Monoclinic Li3Cr3TiO8 from first principles

The starting structure is Materials Project mp-754193.

Method
VASP relaxed the atoms and the lattice in PBE+U, with PBE PAW potentials (Li_sv, O, Ti_pv, Cr_pv), a 520 eV cutoff, Gaussian smearing of 0.05 eV, U = 3.7 eV on Cr d and 5×5×5 k-points along the computed cell's own vectors. r2SCAN was run once at that geometry, with no U, from the same starting spins. Its potential for Cr has the 3p shell in the core. The spins are collinear and spin–orbit coupling is left out, so no moment has an orbital part. An atom's moment is the part within a sphere round it, so the atoms' moments needn't add up to the cell's. In a test, such moments on V to Ni lay typically 0.2 to 0.4 μB from measured ordered moments. In a test, a search of spin orders like the one below ended with antiparallel spins for three in four known antiferromagnets, and with parallel ones for seven in eight ferromagnets.

Computing times, on virtual CPUs of a shared Intel Xeon server
Method | k-points | Work | Runs | Total CPU time
PBE+U (VASP) | 5×5×5 | 1 cell of 15 atoms, relaxed | 5 | 37 min
r2SCAN (VASP) | 5×5×5 | 1 cell of 15 atoms, fixed geometry | 1 | 26 min
A total includes any relaxation, mostly from another method's geometry, and further runs for band edges, spin states, other properties or references, whose cells and meshes can differ.

The relaxed crystal lies within 0.1 Å of the higher symmetry R-3m. In a test of crystals so near a higher symmetry, about one in twenty had stopped over 1 meV per atom short of its minimum. The PBE+U formation energy is against the pure elements, each relaxed by the same method but with no U on Cr. It includes the fitted corrections of Wang et al. (2021) that the Materials Project uses: −0.687 eV for each O and −1.999 eV for each Cr. In a test on known compounds, such values lay typically 0.05 eV per atom from measured enthalpies, and over 0.18 in one case of ten. It doesn't show whether the crystal is stable against other compounds.

Structure
The crystal is monoclinic, C2/m (No. 12), with a = 10.229 Å, b = 5.938 Å, c = 5.987 Å, β = 124.9°. These and the sites are of the conventional cell, and the computed one has 15 atoms.

Element | Site | Position | Spin moment in PBE+U (μB) | Spin moment in r2SCAN (μB)
Li | 4f | 1/4, 1/4, 1/2 | 0.00 | 0.00
Li | 2c | 0, 0, 1/2 | 0.00 | 0.00
O | 4i | 0.7421, 0, 0.2240 | −0.01 | 0.00
O | 8j | 0.4925, 0.2582, 0.2175 | 0.00 | 0.00
O | 4i | 0.2342, 0, 0.2164 | −0.01 | 0.01
Ti | 2a | 0, 0, 0 | 0.01 | 0.02
Cr | 4e | 1/4, 1/4, 0 | 2.92 | 2.85
Cr | 2b | 0, 1/2, 0 | −2.90 | −2.82

Results
Property | Method and value
Net spin moment of the 15-atom cell | PBE+U gives 3.00 μB, r2SCAN gives 3.00 μB
Formation energy | PBE+U gives −2.595 eV/atom
Volume | PBE+U gives 9.95 Å³ per atom

In PBE+U the state given has antiparallel spins that don't cancel, and a gap at the computed k-points. Its spins started with sizes of 4 μB on Cr. The crystal was first relaxed from a start with parallel spins, and one other pattern of signs was then tried at that geometry. That lay 12 meV per atom of Cr below the first state, so it was relaxed in its turn and is the one given. The first had parallel spins, with a net moment of 9.00 μB for this cell. An order that wasn't tried may lie lower. The relaxation kept the symmetry of the atoms and their starting spins. Any distortions of under 0.02 Å were then averaged out. The crystal started in the space group C2 and ended in C2/m. That change may belong to this one state at 0 K, and need not be seen in a sample.